Relaxed structures: Cd4AsSe2I

The As and Se atoms of Cd4AsSe2I were arranged in different patterns on the sites that they share. All patterns used one cell of 16 atoms with 6 of these sites, and the atoms and the lattice relaxed.

Cd4AsSe2I (Fmm2), relaxed in HSE06 (VASP):
{"group": "Fmm2", "cell": {"a": 8.903, "b": 8.91, "c": 12.652}, "sites": [["As", "4a", 0, 0, 0], ["Cd", "8c", 0, 0.2174, 0.867], ["Cd", "8d", 0.2174, 0, 0.1331], ["I", "4a", 0, 0, 0.4999], ["Se", "8b", 0.25, 0.25, 0.25]]}

Cd4AsSe2I (Fmm2), relaxed in PBEsol (GPAW):
{"group": "Fmm2", "cell": {"a": 8.781, "b": 8.785, "c": 12.51}, "sites": [["As", "4a", 0, 0, 0], ["Cd", "8c", 0, 0.2188, 0.867], ["Cd", "8d", 0.2189, 0, 0.133], ["I", "4a", 0, 0, 0.5], ["Se", "8b", 0.25, 0.25, 0.25]]}

Cd4AsSe2I (Fmm2), relaxed in r2SCAN (VASP):
{"group": "Fmm2", "cell": {"a": 8.885, "b": 8.887, "c": 12.633}, "sites": [["As", "4a", 0, 0, 0], ["Cd", "8c", 0, 0.2172, 0.8669], ["Cd", "8d", 0.2173, 0, 0.1331], ["I", "4a", 0, 0, 0.5], ["Se", "8b", 0.25, 0.25, 0.25]]}

Cd4AsSe2I (C2), relaxed in HSE06 (VASP):
{"group": "C2", "cell": {"a": 8.912, "b": 12.627, "c": 6.303, "beta": 134.98}, "sites": [["As", "2b", 0, 0.25, 0.5], ["Cd", "4c", 0.2152, 0.1408, 0.4447], ["Cd", "4c", 0.2296, 0.8592, 0.0143], ["I", "2a", 0, 0.5001, 0], ["Se", "2a", 0, 0, 0], ["Se", "2b", 0, 0.75, 0.5]]}

Cd4AsSe2I (C2), relaxed in PBEsol (GPAW):
{"group": "C2", "cell": {"a": 8.802, "b": 12.449, "c": 6.225, "beta": 134.99}, "sites": [["As", "2b", 0, 0.25, 0.5], ["Cd", "4c", 0.2171, 0.1402, 0.9871], ["Cd", "4c", 0.2298, 0.8598, 0.4468], ["I", "2a", 0, 0.5, 0], ["Se", "2a", 0, 0, 0], ["Se", "2b", 0, 0.75, 0.5]]}

Cd4AsSe2I (C2), relaxed in r2SCAN (VASP):
{"group": "C2", "cell": {"a": 8.896, "b": 12.602, "c": 6.291, "beta": 134.99}, "sites": [["As", "2b", 0, 0.25, 0.5], ["Cd", "4c", 0.2151, 0.141, 0.4444], ["Cd", "4c", 0.2295, 0.859, 0.0144], ["I", "2a", 0, 0.5, 0], ["Se", "2a", 0, 0, 0], ["Se", "2b", 0, 0.75, 0.5]]}

Cd4AsSe2I (Aem2), relaxed in PBEsol (GPAW):
{"group": "Aem2", "cell": {"a": 8.84, "b": 8.829, "c": 12.364}, "sites": [["As", "4a", 0, 0, 0.0069], ["Cd", "4c", 0.032, 0.25, 0.6088], ["Cd", "4c", 0.479, 0.25, 0.6099], ["Cd", "8d", 0.2359, 0.0271, 0.8902], ["I", "4c", 0.2537, 0.25, 0.2499], ["Se", "4b", 0.5, 0, 0.4943], ["Se", "4c", 0.2586, 0.25, 0.7499]]}

Cd4AsSe2I (Aem2), relaxed in r2SCAN (VASP):
{"group": "Aem2", "cell": {"a": 8.934, "b": 8.943, "c": 12.48}, "sites": [["As", "4a", 0, 0, 0.0073], ["Cd", "4c", 0.0327, 0.25, 0.6068], ["Cd", "4c", 0.4779, 0.25, 0.6096], ["Cd", "8d", 0.2347, 0.0285, 0.8908], ["I", "4c", 0.255, 0.25, 0.2502], ["Se", "4b", 0.5, 0, 0.4946], ["Se", "4c", 0.2584, 0.25, 0.7499]]}

Cd4AsSe2I (Ama2), relaxed in PBEsol (GPAW):
{"group": "Ama2", "cell": {"a": 8.836, "b": 8.814, "c": 12.409}, "sites": [["As", "4a", 0, 0, 0.492], ["Cd", "4b", 0.25, 0.0273, 0.8887], ["Cd", "4b", 0.25, 0.4747, 0.8925], ["Cd", "8c", 0.0272, 0.2336, 0.61], ["I", "4b", 0.25, 0.2541, 0.2506], ["Se", "4a", 0, 0, 0.0059], ["Se", "4b", 0.25, 0.2516, 0.7502]]}

Cd4AsSe2I (Ama2), relaxed in r2SCAN (VASP):
{"group": "Ama2", "cell": {"a": 8.947, "b": 8.907, "c": 12.533}, "sites": [["As", "4a", 0, 0, 0.4915], ["Cd", "4b", 0.25, 0.0285, 0.8891], ["Cd", "4b", 0.25, 0.4737, 0.8942], ["Cd", "8c", 0.0286, 0.2324, 0.6093], ["I", "4b", 0.25, 0.2551, 0.2505], ["Se", "4a", 0, 0, 0.0058], ["Se", "4b", 0.25, 0.2517, 0.7502]]}
